Relaxed structures: Hf2TiO5

Hydrostatic pressure was applied to Hf2TiO5. The atoms and the lattice relaxed at each pressure.

Hf2TiO5 (Cmc21), spin-polarized, relaxed in r2SCAN:
{"group": "Cmc2_1", "cell": {"a": 3.97, "b": 10.512, "c": 10.471}, "sites": [["Hf", "4a", 0, 0.134, 0.4411], ["Hf", "4a", 0, 0.1871, 0.7488], ["O", "4a", 0, 0.0462, 0.617], ["O", "4a", 0, 0.0473, 0.8813], ["O", "4a", 0, 0.2511, 0.2634], ["O", "4a", 0, 0.2893, 0.5737], ["O", "4a", 0, 0.3192, 0.9156], ["Ti", "4a", 0, 0.1434, 0.059]]}

Hf2TiO5 (Cmc21), spin-polarized, relaxed in PBEsol:
{"group": "Cmc2_1", "cell": {"a": 3.94, "b": 10.239, "c": 10.498}, "sites": [["Hf", "4a", 0, 0.1271, 0.4452], ["Hf", "4a", 0, 0.1976, 0.7463], ["O", "4a", 0, 0.045, 0.6231], ["O", "4a", 0, 0.0558, 0.8801], ["O", "4a", 0, 0.2355, 0.2601], ["O", "4a", 0, 0.3007, 0.5674], ["O", "4a", 0, 0.3225, 0.9202], ["Ti", "4a", 0, 0.1426, 0.0576]]}

Hf2TiO5 (Cmc21), spin-polarized, relaxed in HSE06:
{"group": "Cmc2_1", "cell": {"a": 3.969, "b": 10.567, "c": 10.483}, "sites": [["Hf", "4a", 0, 0.1355, 0.4411], ["Hf", "4a", 0, 0.1846, 0.7492], ["O", "4a", 0, 0.0448, 0.8806], ["O", "4a", 0, 0.0471, 0.6156], ["O", "4a", 0, 0.2534, 0.2642], ["O", "4a", 0, 0.2875, 0.5755], ["O", "4a", 0, 0.3172, 0.915], ["Ti", "4a", 0, 0.1428, 0.0587]]}

Hf2TiO5 (Cmc21), at 2 GPa, spin-polarized, relaxed in r2SCAN:
{"group": "Cmc2_1", "cell": {"a": 3.959, "b": 10.457, "c": 10.421}, "sites": [["Hf", "4a", 0, 0.1325, 0.4408], ["Hf", "4a", 0, 0.1888, 0.7484], ["O", "4a", 0, 0.0457, 0.6179], ["O", "4a", 0, 0.0491, 0.8816], ["O", "4a", 0, 0.2495, 0.2631], ["O", "4a", 0, 0.2898, 0.5721], ["O", "4a", 0, 0.3206, 0.9159], ["Ti", "4a", 0, 0.1439, 0.0602]]}

Hf2TiO5 (Cmc21), at 2 GPa, spin-polarized, relaxed in PBEsol (doubtful: the cell's symmetry or starting geometry may have kept it from a lower structure):
{"group": "Cmc2_1", "cell": {"a": 3.927, "b": 10.168, "c": 10.465}, "sites": [["Hf", "4a", 0, 0.1258, 0.4455], ["Hf", "4a", 0, 0.1996, 0.7457], ["O", "4a", 0, 0.0446, 0.6244], ["O", "4a", 0, 0.0574, 0.8797], ["O", "4a", 0, 0.2329, 0.2596], ["O", "4a", 0, 0.3023, 0.5659], ["O", "4a", 0, 0.3232, 0.9211], ["Ti", "4a", 0, 0.1424, 0.0581]]}

Hf2TiO5 (Cmc21), at 2 GPa, spin-polarized, relaxed in HSE06:
{"group": "Cmc2_1", "cell": {"a": 3.958, "b": 10.511, "c": 10.437}, "sites": [["Hf", "4a", 0, 0.1347, 0.441], ["Hf", "4a", 0, 0.1858, 0.749], ["O", "4a", 0, 0.0459, 0.8808], ["O", "4a", 0, 0.0467, 0.6164], ["O", "4a", 0, 0.2521, 0.2637], ["O", "4a", 0, 0.2883, 0.5747], ["O", "4a", 0, 0.3182, 0.9151], ["Ti", "4a", 0, 0.1432, 0.0593]]}

Hf2TiO5 (Cmc21), at 4 GPa, spin-polarized, relaxed in r2SCAN:
{"group": "Cmc2_1", "cell": {"a": 3.951, "b": 10.399, "c": 10.375}, "sites": [["Hf", "4a", 0, 0.131, 0.4406], ["Hf", "4a", 0, 0.1905, 0.748], ["O", "4a", 0, 0.0453, 0.6189], ["O", "4a", 0, 0.0511, 0.882], ["O", "4a", 0, 0.2482, 0.2628], ["O", "4a", 0, 0.2904, 0.5703], ["O", "4a", 0, 0.3222, 0.916], ["Ti", "4a", 0, 0.1446, 0.0615]]}

Hf2TiO5 (Cmc21), at 4 GPa, spin-polarized, relaxed in PBEsol (doubtful):
{"group": "Cmc2_1", "cell": {"a": 4.005, "b": 9.659, "c": 10.357}, "sites": [["Hf", "4a", 0, 0.1316, 0.4463], ["Hf", "4a", 0, 0.2, 0.7413], ["O", "4a", 0, 0.0346, 0.6235], ["O", "4a", 0, 0.0628, 0.8879], ["O", "4a", 0, 0.235, 0.2581], ["O", "4a", 0, 0.3214, 0.5639], ["O", "4a", 0, 0.33, 0.9176], ["Ti", "4a", 0, 0.1657, 0.0615]]}

Hf2TiO5 (Cmc21), at 4 GPa, spin-polarized, relaxed in HSE06:
{"group": "Cmc2_1", "cell": {"a": 3.948, "b": 10.459, "c": 10.392}, "sites": [["Hf", "4a", 0, 0.1338, 0.4409], ["Hf", "4a", 0, 0.1869, 0.7488], ["O", "4a", 0, 0.0463, 0.6171], ["O", "4a", 0, 0.0472, 0.8811], ["O", "4a", 0, 0.251, 0.2632], ["O", "4a", 0, 0.2888, 0.5737], ["O", "4a", 0, 0.3193, 0.9151], ["Ti", "4a", 0, 0.1437, 0.0602]]}

Hf2TiO5 (Cmc21), at 6 GPa, spin-polarized, relaxed in r2SCAN:
{"group": "Cmc2_1", "cell": {"a": 3.939, "b": 10.339, "c": 10.346}, "sites": [["Hf", "4a", 0, 0.1297, 0.4406], ["Hf", "4a", 0, 0.1922, 0.7475], ["O", "4a", 0, 0.0448, 0.6198], ["O", "4a", 0, 0.0524, 0.8817], ["O", "4a", 0, 0.2464, 0.2628], ["O", "4a", 0, 0.2911, 0.5689], ["O", "4a", 0, 0.323, 0.9168], ["Ti", "4a", 0, 0.1448, 0.0619]]}

Hf2TiO5 (Cmc21), at 6 GPa, spin-polarized, relaxed in PBEsol (doubtful):
{"group": "Cmc2_1", "cell": {"a": 4.0, "b": 9.59, "c": 10.322}, "sites": [["Hf", "4a", 0, 0.1319, 0.4464], ["Hf", "4a", 0, 0.2012, 0.7411], ["O", "4a", 0, 0.0342, 0.624], ["O", "4a", 0, 0.0633, 0.8878], ["O", "4a", 0, 0.2346, 0.2579], ["O", "4a", 0, 0.323, 0.5635], ["O", "4a", 0, 0.3312, 0.9179], ["Ti", "4a", 0, 0.1659, 0.0614]]}

Hf2TiO5 (Cmc21), at 6 GPa, spin-polarized, relaxed in HSE06:
{"group": "Cmc2_1", "cell": {"a": 3.938, "b": 10.409, "c": 10.348}, "sites": [["Hf", "4a", 0, 0.1327, 0.4407], ["Hf", "4a", 0, 0.1882, 0.7486], ["O", "4a", 0, 0.0459, 0.6178], ["O", "4a", 0, 0.0484, 0.8812], ["O", "4a", 0, 0.2498, 0.2629], ["O", "4a", 0, 0.2894, 0.5726], ["O", "4a", 0, 0.3204, 0.9153], ["Ti", "4a", 0, 0.1442, 0.0609]]}

Hf2TiO5 (Cmc21), at 8 GPa, spin-polarized, relaxed in r2SCAN (doubtful: the cell's symmetry or starting geometry may have kept it from a lower structure):
{"group": "Cmc2_1", "cell": {"a": 3.991, "b": 9.821, "c": 10.383}, "sites": [["Hf", "4a", 0, 0.1295, 0.4444], ["Hf", "4a", 0, 0.2003, 0.7446], ["O", "4a", 0, 0.0427, 0.6229], ["O", "4a", 0, 0.0593, 0.8825], ["O", "4a", 0, 0.2392, 0.2612], ["O", "4a", 0, 0.3131, 0.5655], ["O", "4a", 0, 0.3307, 0.9184], ["Ti", "4a", 0, 0.1563, 0.0605]]}

Hf2TiO5 (Cmc21), at 8 GPa, spin-polarized, relaxed in PBEsol (doubtful):
{"group": "Cmc2_1", "cell": {"a": 3.996, "b": 9.527, "c": 10.288}, "sites": [["Hf", "4a", 0, 0.1323, 0.4465], ["Hf", "4a", 0, 0.2021, 0.7409], ["O", "4a", 0, 0.0339, 0.6245], ["O", "4a", 0, 0.0637, 0.8878], ["O", "4a", 0, 0.2345, 0.2577], ["O", "4a", 0, 0.3245, 0.5633], ["O", "4a", 0, 0.3323, 0.9181], ["Ti", "4a", 0, 0.1663, 0.0613]]}

Hf2TiO5 (Cmc21), at 8 GPa, spin-polarized, relaxed in HSE06:
{"group": "Cmc2_1", "cell": {"a": 3.928, "b": 10.356, "c": 10.322}, "sites": [["Hf", "4a", 0, 0.1326, 0.441], ["Hf", "4a", 0, 0.1889, 0.7484], ["O", "4a", 0, 0.0454, 0.6184], ["O", "4a", 0, 0.0487, 0.881], ["O", "4a", 0, 0.2489, 0.2627], ["O", "4a", 0, 0.2903, 0.5724], ["O", "4a", 0, 0.3208, 0.9158], ["Ti", "4a", 0, 0.1445, 0.0602]]}
